AgAuPdSn (F-43m)

The starting structure is a calculated one from the Alexandria database (agm001333010).

r2SCAN: meta-GGA DFT (our DFT code), gave the structure
HSE06: hybrid DFT (our DFT code), at the r2SCAN geometry
PBEsol: plane-wave DFT (our DFT code), relaxed for itself
PET-OMat-S: machine-learned potential, relaxed for itself

Computing times, on virtual CPUs of a shared AMD EPYC server
Method | k-points | One run
r2SCAN (our DFT code) | 10×10×10 | 38 s on 1 CPU
r2SCAN (VASP) | 10×10×10 | not given
PBEsol (our DFT code) | 10×10×10 | 22 s on 1 CPU
r2SCAN+rVV10 (our DFT code) | 10×10×10 | 22 s on 1 CPU
HSE06 (our DFT code) | 10×10×10 | 44 s on 8 CPUs
HISS (our DFT code) | 10×10×10 | 42 s on 8 CPUs
PET-OMat-S | n/a | under 1 s on 1 CPU
One run is the wall time to compute the 4-atom cell from scratch, at fixed geometry with those k-points, plus any analysis of its bands, orbitals and charges, which differs between methods.

The Fermi velocity is from interpolated bands, which at times puts it 10 to 20% too low. HSE06 tends to make a metal's bands too wide and its moments too large, so a GGA is often nearer to measurement. The density of states is a broadened average over interpolated bands, and can be 20% or more from the value at the Fermi level itself.

Property | r2SCAN | HSE06 | PBEsol | PET-OMat-S
Formation energy (eV/atom) | −0.190 | n/a | −0.230 | −0.219
Volume per atom (Å³) | 17.74 | n/a | 17.28 | 18.38
Bulk modulus (GPa) | n/a | n/a | n/a | 103
Density of states at E_F (states/eV per atom) | 0.34 | 0.28 | 0.37 | n/a
Highest phonon at Γ (cm⁻¹) | n/a | n/a | 144 | 127
Mean Fermi velocity (10⁵ m/s) | 10.0 | 12.1 | 9.0 | n/a

It has no band gap in r2SCAN. It has none in HSE06 or HISS either.

At 0 K, PBEsol finds almost no stiffness against one strain.

The crystal is cubic (F-43m). Its primitive cell in JSON:
{"lattice_angstrom": [[0.0, 3.2862, 3.2862], [3.2862, 0.0, 3.2862], [3.2862, 3.2862, 0.0]], "species": ["Pd", "Ag", "Sn", "Au"], "fractional": [[0.0, 0.0, 0.0], [0.75, 0.75, 0.75], [0.25, 0.25, 0.25], [0.5, 0.5, 0.5]]}